Relaxed structures: MoSeTe

Sheets with different numbers of (100) layers were taken from layered MoSeTe, stacked as in the bulk. Indices refer to the conventional cell of the ordered crystal (Cm). On the hexagonal axes of the simpler crystal in which Se and Te aren't told apart, (100) is of the type {0001}. Each sheet stands free in vacuum, and its atoms and in-plane lattice relaxed.

MoSeTe (Cm), relaxed in rev-vdW-DF2 (Quantum ESPRESSO):
{"group": "Cm", "cell": {"a": 27.948, "b": 3.425, "c": 5.928, "beta": 102.24}, "sites": [["Mo", "2a", 0.1272, 0.5, 0.9499], ["Mo", "2a", 0.1273, 0, 0.4725], ["Mo", "2a", 0.3692, 0.5, 0.5354], ["Mo", "2a", 0.3698, 0, 0.036], ["Se", "2a", 0.0664, 0, 0.7349], ["Se", "2a", 0.1881, 0, 0.8566], ["Se", "2a", 0.3103, 0, 0.6445], ["Se", "2a", 0.3103, 0.5, 0.1418], ["Te", "2a", 0.0603, 0.5, 0.226], ["Te", "2a", 0.1945, 0.5, 0.3601], ["Te", "2a", 0.4384, 0, 0.7698], ["Te", "2a", 0.4384, 0.5, 0.2726]]}

A sheet of MoSeTe (Cm), 1 layer, relaxed in rev-vdW-DF2 (Quantum ESPRESSO):
6
Lattice="5.9256 0 0 0 3.4205 0 0 0 16.4974" pbc="T T F"
Te 1.968 0 6.5
Te 4.93 1.71 6.5
Mo 3.943 0 8.378
Mo 0.98 1.71 8.378
Se 1.967 0 9.995
Se 4.93 1.71 9.995

A sheet of MoSeTe (Cm), 2 layers, relaxed in rev-vdW-DF2 (Quantum ESPRESSO):
12
Lattice="5.923 0 0 0 3.4232 0 0 0 23.2956" pbc="T T F"
Te 1.965 0 6.476
Te 4.924 1.712 6.48
Mo 3.936 0 8.358
Mo 0.979 1.712 8.352
Se 1.958 0 9.976
Se 4.93 1.712 9.973
Te 3.932 0 13.155
Se 0.985 1.712 13.329
Mo 1.903 0 14.99
Mo 4.991 1.712 14.992
Se 0.987 1.712 16.644
Te 3.93 0 16.83
